Relaxed structures: HfZr2N3

One point defect at a time was put into HfZr2N3: N vacancy (next to 1 Hf and 5 Zr); Zr vacancy; H interstitial. The perfect cell has 30 atoms. Its lattice was held, and the atoms relaxed.

A neutral N vacancy (next to 1 Hf and 5 Zr) in HfZr2N3 (I4/mmm), 30-atom cell, relaxed in PBEsol (Quantum ESPRESSO):
{"group": "I4", "cell": {"a": 7.169, "c": 13.603}, "sites": [["Hf", "2a", 0, 0, 0.3051], ["Hf", "8c", 0.1012, 0.3028, 0.7995], ["N", "2a", 0, 0, 0.4645], ["N", "2a", 0, 0, 0.7992], ["N", "8c", 0.101, 0.2996, 0.6361], ["N", "8c", 0.1016, 0.3001, 0.3006], ["N", "8c", 0.1026, 0.3008, 0.9632], ["Zr", "2a", 0, 0, 0.6318], ["Zr", "2a", 0, 0, 0.9631], ["Zr", "8c", 0.1011, 0.306, 0.1317], ["Zr", "8c", 0.102, 0.3036, 0.4685]]}

A neutral Zr vacancy in HfZr2N3 (I4/mmm), 30-atom cell, relaxed in PBEsol (Quantum ESPRESSO):
{"group": "I4", "cell": {"a": 7.169, "c": 13.603}, "sites": [["Hf", "2a", 0, 0, 0.8954], ["Hf", "8c", 0.0976, 0.2953, 0.397], ["N", "2a", 0, 0, 0.0572], ["N", "2a", 0, 0, 0.4059], ["N", "2a", 0, 0, 0.7362], ["N", "8c", 0.0992, 0.2999, 0.5634], ["N", "8c", 0.0998, 0.2994, 0.9004], ["N", "8c", 0.1013, 0.3106, 0.2364], ["Zr", "2a", 0, 0, 0.5727], ["Zr", "8c", 0.098, 0.2962, 0.0715], ["Zr", "8c", 0.1159, 0.3044, 0.7318]]}

A neutral H interstitial in HfZr2N3 (I4/mmm), 30-atom cell, relaxed in PBEsol (Quantum ESPRESSO):
{"group": "I-4", "cell": {"a": 7.169, "c": 13.603}, "sites": [["H", "2b", 0, 0, 0.5], ["Hf", "2c", 0, 0.5, 0.25], ["Hf", "8g", 0.1004, 0.7996, 0.7506], ["N", "2d", 0, 0.5, 0.75], ["N", "4f", 0, 0.5, 0.0864], ["N", "8g", 0.0998, 0.8008, 0.2507], ["N", "8g", 0.1021, 0.7974, 0.9135], ["N", "8g", 0.1061, 0.7898, 0.5916], ["Zr", "4f", 0, 0.5, 0.5811], ["Zr", "8g", 0.0978, 0.8018, 0.0812], ["Zr", "8g", 0.0986, 0.8005, 0.4194]]}
